HfAl2 (Cmmm)

This crystal was modelled from TiAl2 (Cmmm) by replacing Ti by Ta, then replacing Ta by Hf.

How was it computed?
We optimised the atoms and lattice with plane-wave r2SCAN in our DFT code, keeping the symmetry. For comparison we relaxed it with the hybrid HSE06 (our DFT code), PBEsol (our DFT code) and the machine-learned potential SevenNet-l3i5.

Computing times, on virtual CPUs of a shared AMD EPYC server
Method | k-points | One run
r2SCAN (our DFT code) | 10×10×10 | 76 s on 1 CPU
r2SCAN (GPAW) | 10×10×10 | not given
PBEsol (our DFT code) | 10×10×10 | 54 s on 1 CPU
LAK (VASP) | 10×10×10 | not given
MN15-L (VASP) | 10×10×10 | not given
HSE06 (our DFT code) | 8×8×8 | 53 s on 6 CPUs
SevenNet-l3i5 | n/a | under 1 s on 1 CPU
One run is the wall time to compute the 6-atom cell from scratch, at fixed geometry with those k-points, plus any analysis of its bands, orbitals and charges, which differs between methods.

HSE06 tends to make a metal's bands too wide and its moments too large, so a GGA is often nearer to measurement. The density of states is a broadened average over interpolated bands, and can be 20% or more from the value at the Fermi level itself.

What does the calculation predict?
Formation energy (eV/atom): r2SCAN gives −0.472, HSE06 gives −0.477, PBEsol gives −0.440, SevenNet-l3i5 gives −0.445
Volume per atom (Å³): r2SCAN gives 17.46, HSE06 gives 17.59, PBEsol gives 17.27, SevenNet-l3i5 gives 17.81
Bulk modulus (GPa): HSE06 gives 113, PBEsol gives 114, SevenNet-l3i5 gives 115
Density of states at E_F (states/eV per atom): r2SCAN gives 0.29, HSE06 gives 0.25, PBEsol gives 0.32
Shear modulus (GPa): HSE06 gives 86, PBEsol gives 83, SevenNet-l3i5 gives 39
Debye temperature from elasticity (K): HSE06 gives 433, PBEsol gives 424, SevenNet-l3i5 gives 297

It has no band gap in r2SCAN, and the states at the Fermi level are mainly Hf d. It has none in HSE06 either.

What has been measured?
A sample of this composition has been made, with a cell that fits P63/mmc (quoted by Gießelmann, 2025).

What is known of its stability?
At 0 K, r2SCAN finds no imaginary vibration at the zone centre.

Where are the atoms?
data_HfAl2
_symmetry_space_group_name_H-M 'Cmmm'
_symmetry_Int_Tables_number 65
_cell_length_a 4.025
_cell_length_b 12.59
_cell_length_c 4.135
_cell_angle_alpha 90
_cell_angle_beta 90
_cell_angle_gamma 90
loop_
_atom_site_label
_atom_site_fract_x
_atom_site_fract_y
_atom_site_fract_z
Al1 0 0 0
Al2 0 0.5 0.5
Al3 0 0.1727 0.5
Hf1 0 0.3454 0